Relaxed structures: LaScTl2Se4

In LaScTl2Se4, one Sc atom in 4 was replaced by Cd, Sn or Hf. All runs used one cell of 32 atoms, in which the atoms and the lattice relaxed.

LaScTl2Se4 (P2/m), relaxed in r2SCAN (our DFT code):
{"group": "P2/m", "cell": {"a": 7.274, "b": 4.189, "c": 8.058, "beta": 107.28}, "sites": [["La", "1f", 0, 0.5, 0.5], ["Sc", "1g", 0.5, 0, 0.5], ["Se", "2m", 0.2594, 0, 0.7075], ["Se", "2n", 0.2879, 0.5, 0.3017], ["Tl", "1a", 0, 0, 0], ["Tl", "1e", 0.5, 0.5, 0]]}

LaScTl2Se4 (P2/m), relaxed in PBEsol (our DFT code):
{"group": "P2/m", "cell": {"a": 7.163, "b": 4.125, "c": 7.909, "beta": 107.3}, "sites": [["La", "1f", 0, 0.5, 0.5], ["Sc", "1g", 0.5, 0, 0.5], ["Se", "2m", 0.2607, 0, 0.7111], ["Se", "2n", 0.2873, 0.5, 0.2984], ["Tl", "1a", 0, 0, 0], ["Tl", "1e", 0.5, 0.5, 0]]}

LaScTl2Se4 (P2/m), relaxed in HSE06 (our DFT code):
{"group": "P2/m", "cell": {"a": 7.271, "b": 4.189, "c": 8.081, "beta": 107.3}, "sites": [["La", "1f", 0, 0.5, 0.5], ["Sc", "1g", 0.5, 0, 0.5], ["Se", "2m", 0.2591, 0, 0.7062], ["Se", "2n", 0.2883, 0.5, 0.303], ["Tl", "1a", 0, 0, 0], ["Tl", "1e", 0.5, 0.5, 0]]}

Cd substituting for Sc in LaScTl2Se4 (P2/m), 1 in 4, relaxed in r2SCAN (our DFT code):
{"group": "C2/m", "cell": {"a": 14.527, "b": 16.951, "c": 9.01, "beta": 122.45}, "sites": [["Cd", "2c", 0, 0, 0.5], ["La", "8j", 0.2472, 0.1247, 0.4984], ["Sc", "2d", 0, 0.5, 0.5], ["Sc", "4h", 0, 0.2525, 0.5], ["Se", "4i", 0.2259, 0.5, 0.7104], ["Se", "4i", 0.2311, 0, 0.7163], ["Se", "8j", 0.0053, 0.1345, 0.2902], ["Se", "8j", 0.0078, 0.3773, 0.3039], ["Se", "8j", 0.2241, 0.2507, 0.7079], ["Tl", "2a", 0, 0, 0], ["Tl", "2b", 0, 0.5, 0], ["Tl", "4g", 0, 0.2513, 0], ["Tl", "8j", 0.25, 0.1259, 0.9978]]}

Cd substituting for Sc in LaScTl2Se4 (P2/m), 1 in 4, relaxed in PBEsol (our DFT code):
{"group": "C2/m", "cell": {"a": 14.284, "b": 16.692, "c": 8.856, "beta": 122.42}, "sites": [["Cd", "2c", 0, 0, 0.5], ["La", "8j", 0.2468, 0.1246, 0.4982], ["Sc", "2d", 0, 0.5, 0.5], ["Sc", "4h", 0, 0.253, 0.5], ["Se", "4i", 0.2266, 0.5, 0.7137], ["Se", "4i", 0.2333, 0, 0.7214], ["Se", "8j", 0.0036, 0.1341, 0.2873], ["Se", "8j", 0.0067, 0.3772, 0.3004], ["Se", "8j", 0.2254, 0.2507, 0.7111], ["Tl", "2a", 0, 0, 0], ["Tl", "2b", 0, 0.5, 0], ["Tl", "4g", 0, 0.2514, 0], ["Tl", "8j", 0.2493, 0.3739, 0.0011]]}

Cd substituting for Sc in LaScTl2Se4 (P2/m), 1 in 4, relaxed in HSE06 (our DFT code):
{"group": "C2/m", "cell": {"a": 14.52, "b": 16.963, "c": 9.011, "beta": 122.4}, "sites": [["Cd", "2c", 0, 0, 0.5], ["La", "8j", 0.2473, 0.1248, 0.4986], ["Sc", "2d", 0, 0.5, 0.5], ["Sc", "4h", 0, 0.2522, 0.5], ["Se", "4i", 0.2254, 0.5, 0.709], ["Se", "4i", 0.2305, 0, 0.7151], ["Se", "8j", 0.0055, 0.1351, 0.2905], ["Se", "8j", 0.0078, 0.3774, 0.3046], ["Se", "8j", 0.2236, 0.2507, 0.7069], ["Tl", "2a", 0, 0, 0], ["Tl", "2b", 0, 0.5, 0], ["Tl", "4g", 0, 0.251, 0], ["Tl", "8j", 0.2499, 0.3741, 0.0019]]}

Sn substituting for Sc in LaScTl2Se4 (P2/m), 1 in 4, relaxed in r2SCAN (our DFT code):
{"group": "C2/m", "cell": {"a": 14.621, "b": 16.918, "c": 9.083, "beta": 122.65}, "sites": [["La", "8j", 0.2483, 0.3744, 0.499], ["Sc", "2d", 0, 0.5, 0.5], ["Sc", "4h", 0, 0.2521, 0.5], ["Se", "4i", 0.225, 0.5, 0.7074], ["Se", "4i", 0.2357, 0, 0.7188], ["Se", "8j", 0.0059, 0.3764, 0.3022], ["Se", "8j", 0.0083, 0.1321, 0.2952], ["Se", "8j", 0.2239, 0.2498, 0.7071], ["Sn", "2c", 0, 0, 0.5], ["Tl", "2a", 0, 0, 0], ["Tl", "2b", 0, 0.5, 0], ["Tl", "4g", 0, 0.2507, 0], ["Tl", "8j", 0.2493, 0.374, 0.9975]]}

Sn substituting for Sc in LaScTl2Se4 (P2/m), 1 in 4, relaxed in PBEsol (our DFT code):
{"group": "C2/m", "cell": {"a": 14.418, "b": 16.723, "c": 8.89, "beta": 122.88}, "sites": [["La", "8j", 0.2482, 0.3744, 0.4989], ["Sc", "2d", 0, 0.5, 0.5], ["Sc", "4h", 0, 0.2522, 0.5], ["Se", "4i", 0.2263, 0.5, 0.7116], ["Se", "4i", 0.2409, 0, 0.7251], ["Se", "8j", 0.004, 0.3771, 0.2986], ["Se", "8j", 0.0076, 0.1345, 0.29], ["Se", "8j", 0.2248, 0.2497, 0.711], ["Sn", "2c", 0, 0, 0.5], ["Tl", "2a", 0, 0, 0], ["Tl", "2b", 0, 0.5, 0], ["Tl", "4g", 0, 0.2518, 0], ["Tl", "8j", 0.2498, 0.126, 0.001]]}

Sn substituting for Sc in LaScTl2Se4 (P2/m), 1 in 4, relaxed in HSE06 (our DFT code):
{"group": "C2/m", "cell": {"a": 14.622, "b": 16.912, "c": 9.084, "beta": 122.62}, "sites": [["La", "8j", 0.2483, 0.3744, 0.4991], ["Sc", "2d", 0, 0.5, 0.5], ["Sc", "4h", 0, 0.2521, 0.5], ["Se", "4i", 0.2247, 0.5, 0.7068], ["Se", "4i", 0.2363, 0, 0.7181], ["Se", "8j", 0.0061, 0.3764, 0.3032], ["Se", "8j", 0.0087, 0.1325, 0.2956], ["Se", "8j", 0.2234, 0.2498, 0.7063], ["Sn", "2c", 0, 0, 0.5], ["Tl", "2a", 0, 0, 0], ["Tl", "2b", 0, 0.5, 0], ["Tl", "4g", 0, 0.2512, 0], ["Tl", "8j", 0.2493, 0.374, 0.9977]]}

Hf substituting for Sc in LaScTl2Se4 (P2/m), 1 in 4, relaxed in r2SCAN (our DFT code):
{"group": "C2/m", "cell": {"a": 14.516, "b": 16.603, "c": 9.203, "beta": 122.48}, "sites": [["Hf", "2c", 0, 0, 0.5], ["La", "8j", 0.2495, 0.3748, 0.5], ["Sc", "2d", 0, 0.5, 0.5], ["Sc", "4h", 0, 0.2502, 0.5], ["Se", "4i", 0.2212, 0, 0.7071], ["Se", "4i", 0.2251, 0.5, 0.7085], ["Se", "8j", 0.0058, 0.1211, 0.3048], ["Se", "8j", 0.0062, 0.3743, 0.3021], ["Se", "8j", 0.2252, 0.2496, 0.7092], ["Tl", "2a", 0, 0, 0], ["Tl", "2b", 0, 0.5, 0], ["Tl", "4g", 0, 0.2536, 0], ["Tl", "8j", 0.2487, 0.3746, 0.995]]}

Hf substituting for Sc in LaScTl2Se4 (P2/m), 1 in 4, relaxed in PBEsol (our DFT code):
{"group": "C2/m", "cell": {"a": 14.283, "b": 16.331, "c": 9.03, "beta": 122.53}, "sites": [["Hf", "2c", 0, 0, 0.5], ["La", "8j", 0.2496, 0.3748, 0.5002], ["Sc", "2d", 0, 0.5, 0.5], ["Sc", "4h", 0, 0.2499, 0.5], ["Se", "4i", 0.2228, 0, 0.7119], ["Se", "4i", 0.2261, 0.5, 0.7128], ["Se", "8j", 0.0042, 0.1215, 0.2998], ["Se", "8j", 0.0049, 0.3742, 0.2975], ["Se", "8j", 0.2261, 0.2496, 0.7133], ["Tl", "2a", 0, 0, 0], ["Tl", "2b", 0, 0.5, 0], ["Tl", "4g", 0, 0.2518, 0], ["Tl", "8j", 0.2488, 0.3746, 0.9957]]}

Hf substituting for Sc in LaScTl2Se4 (P2/m), 1 in 4, relaxed in HSE06 (VASP):
{"group": "C2/m", "cell": {"a": 14.468, "b": 16.611, "c": 9.185, "beta": 122.2}, "sites": [["Hf", "2c", 0, 0, 0.5], ["La", "8j", 0.2498, 0.3748, 0.4996], ["Sc", "2d", 0, 0.5, 0.5], ["Sc", "4h", 0, 0.2504, 0.5], ["Se", "4i", 0.2197, 0, 0.7054], ["Se", "4i", 0.2245, 0.5, 0.7075], ["Se", "8j", 0.0058, 0.1211, 0.3056], ["Se", "8j", 0.0066, 0.3744, 0.3033], ["Se", "8j", 0.2244, 0.2501, 0.708], ["Tl", "2a", 0, 0, 0], ["Tl", "2b", 0, 0.5, 0], ["Tl", "4g", 0, 0.2552, 0], ["Tl", "8j", 0.2487, 0.3744, 0.9952]]}
